Computed properties of TaPtTe4 (C2/m)

This crystal was derived from TaPtSe4 (C2/m; itself made from PtSe2 by substitution) by replacing Se by Te.

VASP relaxed the cell in PBE+D3(BJ), with PBE PAW potentials (Te, Ta_pv, Pt), a 450 eV cutoff, Gaussian smearing of 0.1 eV.

Computing times, on virtual CPUs of a shared server
Method | k-points | One run
PBE+D3(BJ) (VASP) | 10×6×10 | 6.5 min on 1 CPU
One run is the wall time to compute the 6-atom cell from scratch, at fixed geometry with those k-points, plus any analysis of its bands, orbitals and charges, which differs between methods.

A machine-learned potential finds that this structure, once disturbed, distorts and gains at least 86 meV per atom. The density of states is a broadened average over interpolated bands, and can be 20% or more from the value at the Fermi level itself.

The crystal is monoclinic (C2/m). Its primitive cell in POSCAR format:
TaPtTe4
1.0
0 3.828 0
-3.2767 0 6.1202
3.4774 -1.914 5.9888
Te Ta Pt
4 1 1
Direct
0.1306 0.5326 0.2612
0.3649 0.9629 0.7297
0.6351 0.0371 0.2703
0.8694 0.4674 0.7388
0 0 0
0.5 0.5 0

At 0 K, local-orbital rev-vdW-DF2 in the program CP2K finds it unstable, with imaginary vibration at the zone centre (down to 56i cm⁻¹).

Property | PBE+D3(BJ)
Formation energy (eV/atom) | −0.204
Volume per atom (Å³) | 26.10
Density of states at E_F (states/eV per atom) | 0.61

It has no band gap in PBE+D3(BJ), and the states at the Fermi level are mainly Ta d and Te p. Local-orbital rev-vdW-DF2 in the program CP2K disagrees on the volume per atom, giving 28.53 Å³.